Crystal record: LuZnAsO (R-3m)

This crystal was built from YZnAsO (R-3m) by replacing Y by Lu.

The geometry is from HSE06 (our DFT code, 420 eV cutoff) under symmetry constraints. Values from r2SCAN (our DFT code), the machine-learned potential MACE-MPA-0 and r2SCAN+D3(BJ) (our DFT code) follow a separate relaxation.

Computing times, on virtual CPUs of a shared AMD EPYC server
Method | k-points | One run
HSE06 (our DFT code) | 8×8×8 | 39 s on 12 CPUs
HSE06 (VASP) | 4×4×4 | not given
r2SCAN (our DFT code) | 8×8×8 | 78 s on 1 CPU
r2SCAN+D3(BJ) (our DFT code) | 8×8×8 | 38 s on 1 CPU
MGGAC (VASP) | 8×8×8 | not given
HISS (our DFT code) | 5×5×5 | 60 s on 2 CPUs
MACE-MPA-0 | n/a | under 1 s on 1 CPU
One run is the wall time to compute the 8-atom cell from scratch, at fixed geometry with those k-points, plus any analysis of its bands, orbitals and charges, which differs between methods. Semilocal runs correct the energies, forces and stresses of HSE06 (VASP) for a coarse k-mesh, and a single run's time leaves them out.

The crystal is trigonal (R-3m). Its primitive cell in fractional coordinates:
a, b, c = 3.917, 3.917, 10.452 Å; α, β, γ = 100.8°, 100.8°, 60°
O 0.1936 0.1936 0.5809
O 0.8064 0.8064 0.4191
Zn 0.3047 0.3047 0.914
Zn 0.6953 0.6953 0.086
As 0.391 0.391 0.1728
As 0.609 0.609 0.8272
Lu 0.1227 0.1227 0.3681
Lu 0.8773 0.8773 0.6319

Lu has 4 O at 2.17 to 2.32 Å.

Property | HSE06 | r2SCAN | MACE-MPA-0 | r2SCAN+D3(BJ)
Band gap (eV) | 1.10 | 0.76 | n/a | 0.78
Formation energy (eV/atom) | −1.888 | −1.962 | −1.876 | −1.984
Volume per atom (Å³) | 16.95 | 16.69 | 17.06 | 16.44
Bulk modulus (GPa) | n/a | n/a | 102 | n/a
Harmonic-mean electron mass (m_e) | n/a | 0.282 | n/a | 0.291
Harmonic-mean hole mass (m_e) | n/a | 0.31 | n/a | 0.31
Shear modulus (GPa) | n/a | n/a | 41 | n/a

In HSE06 the gap is indirect; the valence edge is mainly As p. All-electron LDA (VWN) in the program FLEUR disagrees on the band gap, giving 0.24 eV. PBEsol in our DFT code disagrees on the band gap, giving 0.30 eV.

At 0 K, PBEsol in our DFT code finds no imaginary vibration at the zone centre.